Monoclinic Y4SnAsS2 from first principles

This crystal was built from Y4SnSbSe2 (P2/m) by replacing Se by S, then replacing Sb by As.

We optimised the atoms and lattice with plane-wave r2SCAN, keeping the symmetry. For comparison we relaxed it with PBEsol and the machine-learned potential PET-OMAD-S.

Computing times, on virtual CPUs of a shared AMD EPYC server
Method | k-points | One run
r2SCAN | 6×10×6 | 95 s on 1 CPU
PBEsol | 6×10×6 | 64 s on 1 CPU
HSE03 | 5×8×5 | 45 s on 6 CPUs
HSE06 | 5×8×5 | 52 s on 6 CPUs
PET-OMAD-S | n/a | under 1 s on 1 CPU
One run is the wall time to compute the 8-atom cell from scratch, at fixed geometry with those k-points, plus any analysis of its bands, orbitals and charges, which differs between methods.

The formation energy's elemental references include the S8 molecule. The density of states is a broadened average over interpolated bands, and can be 20% or more from the value at the Fermi level itself.

The crystal is monoclinic (P2/m). Its primitive cell in extended XYZ format, in Å:
8
Lattice="-7.0806 0.0458 0 0 0 -4.0988 2.3474 -6.7396 0" pbc="T T T"
S -3.54 0.023 -2.049
S -2.367 -3.347 0
Y -0.04 -5.009 0
Y -4.693 -1.685 0
Y -1.229 -1.742 -2.049
Y -3.504 -4.952 -2.049
Sn 0 0 0
As 1.174 -3.37 -2.049

Property | r2SCAN | PBEsol | PET-OMAD-S
Formation energy (eV/atom) | −1.807 | −1.634 | −1.648
Volume per atom (Å³) | 24.39 | 23.32 | 23.29
Bulk modulus (GPa) | 75 | 80 | 76
Density of states at E_F (states/eV per atom) | 0.28 | 0.36 | n/a
Shear modulus (GPa) | 49 | 46 | 40
Debye temperature from elasticity (K) | 347 | 337 | 313
Highest phonon at Γ (cm⁻¹) | n/a | 275 | 276

It has no band gap in r2SCAN, and the states at the Fermi level are mainly Y d. It has none in HSE03 or HSE06 either.

At 0 K, PBEsol finds no imaginary vibration at the zone centre.